Computed properties of Fe2PdNiB2 (Fmm2)

This crystal was modelled from Fe2CoNiB2 (Fmm2; itself made from FeNiB by substitution) by replacing Co by Pd.

How was it computed?
GPAW relaxed the cell in PBE, with GPAW's PBE PAW data sets, plane waves to 650 eV, Gaussian smearing of 0.1 eV. A copy was also relaxed with the machine-learned potential PET-OMat-S.

Computing times, on virtual CPUs of a shared server
Method | k-points | One run
PBE (GPAW) | 11×11×11 | 5.9 min on 8 CPUs
PET-OMat-S | n/a | under 1 s on 1 CPU
One run is the wall time to compute the 6-atom cell from scratch, at fixed geometry with those k-points, plus any analysis of its bands, orbitals and charges, which differs between methods.

A machine-learned potential finds that this structure, once disturbed, distorts and gains at least 13 meV per atom. The density of states is a broadened average over interpolated bands, and can be 20% or more from the value at the Fermi level itself. Bulk Fe2PdNiB2 was computed with parallel spins. At its relaxed geometry under PBE, one antiparallel start ends about 215 meV per magnetic atom higher, and no other order was tried.

What does the calculation predict?
Formation energy (eV/atom): PBE gives −0.121, PET-OMat-S gives −0.124
Spin moment per atom (μB): PBE gives 0.73
Volume per atom (Å³): PBE gives 9.86, PET-OMat-S gives 9.73
Density of states at E_F (states/eV per atom): PBE gives 0.70

It has no band gap in PBE, and the states at the Fermi level are mainly Fe d and Ni d.

What is known of its stability?
At 0 K, PET-OMat-S finds it unstable, with imaginary vibration at the zone centre (down to 167i cm⁻¹).

Where are the atoms?
The crystal is orthorhombic (Fmm2). Its primitive cell in JSON:
{"lattice_angstrom": [[0.0, 3.6501, 3.7051], [2.1867, 0.0, 3.7051], [2.1867, 3.6501, 0.0]], "species": ["B", "B", "Fe", "Fe", "Pd", "Ni"], "fractional": [[0.7554, 0.7554, 0.7446], [0.2554, 0.2554, 0.2446], [0.3286, 0.6706, 0.3294], [0.6706, 0.3286, 0.6714], [0.1638, 0.1638, 0.8362], [0.8262, 0.8262, 0.1738]]}